Relaxed structures: Mg2IrZn2

In Mg2IrZn2, one Zn atom in 12 was replaced by In or Au. All runs used one cell of 30 atoms, in which the atoms and the lattice relaxed.

Mg2IrZn2 (C2/c), relaxed in r2SCAN+rVV10:
{"group": "C2/c", "cell": {"a": 9.657, "b": 4.821, "c": 7.036, "beta": 110.47}, "sites": [["Ir", "4e", 0, 0.1837, 0.75], ["Mg", "8f", 0.1956, 0.1383, 0.1426], ["Zn", "8f", 0.0819, 0.3297, 0.4408]]}

In substituting for Zn in Mg2IrZn2 (C2/c), 1 in 12, relaxed in r2SCAN:
30
Lattice="2.4966 0.0499 -6.6337 -4.8801 -7.3437 0.0373 -4.8479 7.3223 -0.0611" pbc="T T T"
Zn -3.306 5.768 -6.295
Zn -3.308 -4.02 -6.235
Zn -3.369 0.943 -6.241
Mg -5.688 -0.637 -5.698
Mg -0.795 1.847 -5.685
Mg -0.816 -3.149 -5.578
Ir -2.986 -6.389 -4.956
Ir -3.045 -1.54 -4.981
Ir -2.987 3.375 -5.037
Mg -5.191 -3.075 -4.247
Mg -0.252 -0.607 -4.212
Mg -5.16 1.796 -4.23
Zn -2.652 5.731 -3.767
Zn -2.728 -4.063 -3.706
Zn -2.687 0.829 -3.731
Zn -4.603 -0.792 -3.004
Zn -4.506 4.078 -2.952
Zn -4.549 -5.702 -2.894
Mg -2.052 -1.797 -2.457
Mg -6.937 0.648 -2.389
Mg -2.062 3.083 -2.438
Ir -4.254 1.594 -1.659
Ir -4.212 6.427 -1.693
Ir -4.255 -3.382 -1.644
Mg -6.477 -1.826 -0.982
Mg -1.478 0.698 -0.981
Mg -6.431 3.132 -1.014
In -3.846 -0.863 -0.378
Zn -3.939 4.047 -0.433
Zn -3.899 -5.724 -0.345

In substituting for Zn in Mg2IrZn2 (C2/c), 1 in 12, relaxed in PBEsol:
30
Lattice="2.4887 0.0366 -6.6226 -4.864 -7.3061 0.023 -4.8352 7.287 -0.0476" pbc="T T T"
Zn -3.295 5.732 -6.272
Zn -3.291 -4.009 -6.228
Zn -3.353 0.929 -6.226
Mg -5.668 -0.644 -5.693
Mg -0.789 1.828 -5.676
Mg -0.806 -3.143 -5.578
Ir -2.978 -6.37 -4.953
Ir -3.032 -1.542 -4.969
Ir -2.981 3.348 -5.014
Mg -5.184 -3.071 -4.257
Mg -0.265 -0.616 -4.217
Mg -5.156 1.774 -4.231
Zn -2.65 5.708 -3.754
Zn -2.722 -4.04 -3.71
Zn -2.684 0.827 -3.726
Zn -4.586 -0.806 -2.997
Zn -4.528 -5.688 -2.896
Zn -4.492 4.045 -2.938
Mg -2.036 -1.787 -2.444
Mg -6.905 0.646 -2.374
Mg -2.046 3.069 -2.419
Ir -4.243 -3.364 -1.655
Ir -4.239 1.586 -1.662
Ir -4.203 6.395 -1.687
Mg -6.462 -1.819 -0.981
Mg -1.48 0.695 -0.977
Mg -6.417 3.115 -1.005
Zn -3.891 -5.699 -0.359
In -3.84 -0.86 -0.383
Zn -3.936 4.025 -0.428

In substituting for Zn in Mg2IrZn2 (C2/c), 1 in 12, relaxed in r2SCAN+rVV10:
30
Lattice="2.4919 0.0439 -6.6208 -4.8591 -7.3031 0.0353 -4.8301 7.284 -0.0514" pbc="T T T"
Zn -3.293 5.734 -6.275
Zn -3.295 -4.001 -6.224
Zn -3.355 0.93 -6.224
Mg -5.662 -0.646 -5.68
Mg -0.788 1.824 -5.67
Mg -0.809 -3.146 -5.57
Ir -3.028 -1.536 -4.965
Ir -2.971 3.35 -5.02
Ir -2.967 -6.362 -4.947
Mg -5.166 -3.072 -4.24
Mg -0.248 -0.619 -4.207
Mg -5.135 1.773 -4.219
Zn -2.706 -4.041 -3.697
Zn -2.666 0.826 -3.717
Zn -2.633 5.701 -3.749
Zn -4.588 -0.796 -2.992
Zn -4.535 -5.676 -2.893
Zn -4.494 4.052 -2.941
Mg -2.04 -1.778 -2.446
Mg -6.908 0.656 -2.376
Mg -2.053 3.078 -2.425
Ir -4.237 1.587 -1.65
Ir -4.197 6.396 -1.682
Ir -4.236 -3.36 -1.644
Mg -6.449 -1.805 -0.975
Mg -1.474 0.705 -0.978
Mg -6.404 3.125 -1.003
In -3.826 -0.859 -0.372
Zn -3.917 4.026 -0.424
Zn -3.878 -5.694 -0.347

Au substituting for Zn in Mg2IrZn2 (C2/c), 1 in 12, relaxed in r2SCAN:
30
Lattice="2.5043 0.0072 -6.6311 -4.8458 -7.2889 0.0089 -4.8461 7.2891 -0.0078" pbc="T T T"
Zn -3.299 -4.041 -6.253
Zn -3.232 0.792 -6.238
Zn -3.318 5.703 -6.245
Mg -0.85 -3.099 -5.67
Mg -5.654 -0.693 -5.702
Mg -0.797 1.77 -5.739
Ir -2.944 -6.399 -4.982
Ir -2.968 3.335 -4.976
Ir -3.068 -1.545 -4.869
Mg -0.323 -0.652 -4.254
Mg -5.137 1.754 -4.301
Mg -5.17 -3.102 -4.243
Zn -2.68 -4.043 -3.732
Zn -2.659 0.874 -3.706
Zn -2.689 5.695 -3.718
Zn -4.548 -5.699 -2.953
Zn -4.519 -0.788 -2.87
Zn -4.551 4.036 -2.937
Mg -6.908 0.676 -2.386
Mg -2.069 3.146 -2.35
Mg -2.063 -1.777 -2.344
Ir -4.209 -3.424 -1.685
Ir -4.281 1.638 -1.724
Ir -4.208 6.388 -1.667
Mg -1.52 0.678 -0.997
Mg -6.248 -1.73 -0.894
Mg -6.408 3.081 -0.913
Zn -3.917 -5.712 -0.401
Zn -3.926 4.061 -0.402
Au -3.651 -0.812 -0.301

Au substituting for Zn in Mg2IrZn2 (C2/c), 1 in 12, relaxed in PBEsol:
30
Lattice="2.4939 0.0124 -6.6161 -4.8328 -7.2519 0.0119 -4.8333 7.2522 -0.0163" pbc="T T T"
Zn -3.289 -4.005 -6.234
Zn -3.225 0.8 -6.227
Zn -3.316 5.686 -6.242
Mg -5.639 -0.687 -5.686
Mg -0.791 1.764 -5.72
Mg -0.838 -3.086 -5.646
Ir -2.944 -6.362 -4.971
Ir -2.963 3.319 -4.971
Ir -3.054 -1.533 -4.87
Mg -5.131 1.746 -4.296
Mg -5.161 -3.082 -4.234
Mg -0.329 -0.646 -4.247
Zn -2.678 -4.015 -3.721
Zn -2.658 0.875 -3.705
Zn -2.688 5.671 -3.723
Zn -4.532 -5.671 -2.939
Zn -4.501 -0.789 -2.863
Zn -4.535 4.013 -2.933
Mg -6.886 0.675 -2.387
Mg -2.05 -1.766 -2.34
Mg -2.059 3.132 -2.348
Ir -4.201 -3.397 -1.674
Ir -4.265 1.625 -1.719
Ir -4.197 6.36 -1.67
Mg -1.524 0.68 -1.003
Mg -6.249 -1.715 -0.904
Mg -6.398 3.068 -0.925
Zn -3.91 -5.689 -0.399
Zn -3.921 4.035 -0.406
Au -3.652 -0.815 -0.305

Au substituting for Zn in Mg2IrZn2 (C2/c), 1 in 12, relaxed in r2SCAN+rVV10:
30
Lattice="2.4984 0.0061 -6.6159 -4.8255 -7.2538 0.011 -4.8238 7.2527 -0.0024" pbc="T T T"
Zn -3.286 -4.018 -6.236
Zn -3.22 0.793 -6.219
Zn -3.301 5.673 -6.227
Mg -0.84 -3.096 -5.654
Mg -5.625 -0.698 -5.68
Mg -0.789 1.752 -5.719
Ir -2.929 -6.37 -4.968
Ir -2.952 3.315 -4.959
Ir -3.048 -1.541 -4.857
Mg -5.11 1.734 -4.286
Mg -5.144 -3.099 -4.233
Mg -0.316 -0.66 -4.246
Zn -2.659 -4.022 -3.718
Zn -2.636 0.866 -3.691
Zn -2.664 5.668 -3.703
Zn -4.534 -5.675 -2.944
Zn -4.505 -0.792 -2.863
Zn -4.534 4.015 -2.927
Mg -6.877 0.682 -2.371
Mg -2.051 -1.758 -2.336
Mg -2.058 3.138 -2.341
Ir -4.19 -3.402 -1.679
Ir -4.258 1.627 -1.716
Ir -4.187 6.358 -1.658
Mg -1.514 0.684 -0.992
Mg -6.228 -1.714 -0.89
Mg -6.377 3.076 -0.909
Zn -3.894 -5.685 -0.396
Zn -3.9 4.037 -0.395
Au -3.638 -0.811 -0.299
